Relaxed structures: HgI

Biaxial strain was applied to HgI in the (001) plane. Positive strain is tensile. The atoms and the rest of the lattice relaxed, so that the only stress is the imposed one.

HgI (I4/mmm), relaxed in vdW-DF-cx (SIESTA) (doubtful: it relaxed to a cell whose proportions differ from the given one's by over 8%):
{"group": "I4/mmm", "cell": {"a": 4.711, "c": 12.036}, "sites": [["Hg", "4e", 0, 0, 0.1106], ["I", "4e", 0, 0, 0.35]]}

HgI (I4/mmm), -1% biaxial strain in the (001) plane, relaxed in HSE06+D3 (VASP):
{"group": "I4/mmm", "cell": {"a": 4.997, "c": 11.717}, "sites": [["Hg", "4e", 0, 0, 0.112], ["I", "4e", 0, 0, 0.3459]]}

HgI (I4/mmm), -1% biaxial strain in the (001) plane, relaxed in rev-vdW-DF2 (Quantum ESPRESSO):
{"group": "I4/mmm", "cell": {"a": 4.856, "c": 11.845}, "sites": [["Hg", "4e", 0, 0, 0.1118], ["I", "4e", 0, 0, 0.349]]}

HgI (I4/mmm), -1% biaxial strain in the (001) plane, relaxed in r2SCAN+D3(BJ) (VASP):
{"group": "I4/mmm", "cell": {"a": 4.889, "c": 11.798}, "sites": [["Hg", "4e", 0, 0, 0.1114], ["I", "4e", 0, 0, 0.3467]]}

HgI (I4/mmm), -1% biaxial strain in the (001) plane, relaxed in vdW-DF-cx (SIESTA) (doubtful: it relaxed to a cell whose proportions differ from the given one's by over 8%):
{"group": "I4/mmm", "cell": {"a": 4.663, "c": 12.08}, "sites": [["Hg", "4e", 0, 0, 0.1103], ["I", "4e", 0, 0, 0.3499]]}

HgI (I4/mmm), -2% biaxial strain in the (001) plane, relaxed in HSE06+D3 (VASP):
{"group": "I4/mmm", "cell": {"a": 4.946, "c": 11.738}, "sites": [["Hg", "4e", 0, 0, 0.1119], ["I", "4e", 0, 0, 0.346]]}

HgI (I4/mmm), -2% biaxial strain in the (001) plane, relaxed in rev-vdW-DF2 (Quantum ESPRESSO):
{"group": "I4/mmm", "cell": {"a": 4.807, "c": 11.88}, "sites": [["Hg", "4e", 0, 0, 0.1116], ["I", "4e", 0, 0, 0.349]]}

HgI (I4/mmm), -2% biaxial strain in the (001) plane, relaxed in r2SCAN+D3(BJ) (VASP):
{"group": "I4/mmm", "cell": {"a": 4.84, "c": 11.829}, "sites": [["Hg", "4e", 0, 0, 0.1112], ["I", "4e", 0, 0, 0.3469]]}

HgI (I4/mmm), -2% biaxial strain in the (001) plane, relaxed in vdW-DF-cx (SIESTA) (doubtful: it relaxed to a cell whose proportions differ from the given one's by over 8%):
{"group": "I4/mmm", "cell": {"a": 4.616, "c": 12.129}, "sites": [["Hg", "4e", 0, 0, 0.1099], ["I", "4e", 0, 0, 0.3498]]}

HgI (I4/mmm), -3% biaxial strain in the (001) plane, relaxed in HSE06+D3 (VASP):
{"group": "I4/mmm", "cell": {"a": 4.896, "c": 11.763}, "sites": [["Hg", "4e", 0, 0, 0.1117], ["I", "4e", 0, 0, 0.3461]]}

HgI (I4/mmm), -3% biaxial strain in the (001) plane, relaxed in rev-vdW-DF2 (Quantum ESPRESSO):
{"group": "I4/mmm", "cell": {"a": 4.758, "c": 11.92}, "sites": [["Hg", "4e", 0, 0, 0.1113], ["I", "4e", 0, 0, 0.3491]]}

HgI (I4/mmm), -3% biaxial strain in the (001) plane, relaxed in r2SCAN+D3(BJ) (VASP):
{"group": "I4/mmm", "cell": {"a": 4.79, "c": 11.865}, "sites": [["Hg", "4e", 0, 0, 0.1109], ["I", "4e", 0, 0, 0.347]]}

HgI (I4/mmm), -3% biaxial strain in the (001) plane, relaxed in vdW-DF-cx (SIESTA) (doubtful: it relaxed to a cell whose proportions differ from the given one's by over 8%):
{"group": "I4/mmm", "cell": {"a": 4.569, "c": 12.195}, "sites": [["Hg", "4e", 0, 0, 0.1093], ["I", "4e", 0, 0, 0.3494]]}

HgI (I4/mmm), -3% biaxial strain in the (001) plane, other dimensions held, relaxed in HSE06+D3 (VASP):
{"group": "I4/mmm", "cell": {"a": 4.896, "c": 11.699}, "sites": [["Hg", "4e", 0, 0, 0.1121], ["I", "4e", 0, 0, 0.347]]}

HgI (I4/mmm), -3% biaxial strain in the (001) plane, other dimensions held, relaxed in rev-vdW-DF2 (Quantum ESPRESSO):
{"group": "I4/mmm", "cell": {"a": 4.758, "c": 11.814}, "sites": [["Hg", "4e", 0, 0, 0.1118], ["I", "4e", 0, 0, 0.3502]]}

HgI (I4/mmm), -3% biaxial strain in the (001) plane, other dimensions held, relaxed in r2SCAN+D3(BJ) (VASP):
{"group": "I4/mmm", "cell": {"a": 4.79, "c": 11.772}, "sites": [["Hg", "4e", 0, 0, 0.1114], ["I", "4e", 0, 0, 0.3481]]}

HgI (I4/mmm), -3% biaxial strain in the (001) plane, other dimensions held, relaxed in vdW-DF-cx (SIESTA) (doubtful: it relaxed to a cell whose proportions differ from the given one's by over 8%):
{"group": "I4/mmm", "cell": {"a": 4.569, "c": 12.033}, "sites": [["Hg", "4e", 0, 0, 0.1103], ["I", "4e", 0, 0, 0.351]]}
